Relaxed structures: TiO2

Biaxial strain was applied to TiO2 in the (001) plane. Positive strain is tensile. The atoms and the rest of the lattice relaxed, so that the only stress is the imposed one.

TiO2 (Fd-3m), +0.75% biaxial strain in the (001) plane, relaxed in LDA (VASP):
{"group": "I4_1/amd", "origin": 2, "cell": {"a": 5.907, "c": 8.193}, "sites": [["O", "8c", 0, 0, 0], ["Ti", "4a", 0, 0.25, 0.875]]}

TiO2 (Fd-3m), +1.5% biaxial strain in the (001) plane, relaxed in LDA (VASP):
{"group": "I4_1/amd", "origin": 2, "cell": {"a": 5.951, "c": 8.093}, "sites": [["O", "8c", 0, 0, 0], ["Ti", "4a", 0, 0.25, 0.875]]}

TiO2 (Fd-3m), +2.25% biaxial strain in the (001) plane, relaxed in LDA (VASP):
{"group": "I4_1/amd", "origin": 2, "cell": {"a": 5.995, "c": 7.992}, "sites": [["O", "8c", 0, 0, 0], ["Ti", "4a", 0, 0.25, 0.875]]}

TiO2 (Fd-3m), +2.25% biaxial strain in the (001) plane, other dimensions held, relaxed in LDA (VASP):
{"group": "I4_1/amd", "origin": 2, "cell": {"a": 5.995, "c": 8.292}, "sites": [["O", "8c", 0, 0, 0], ["Ti", "4a", 0, 0.25, 0.875]]}
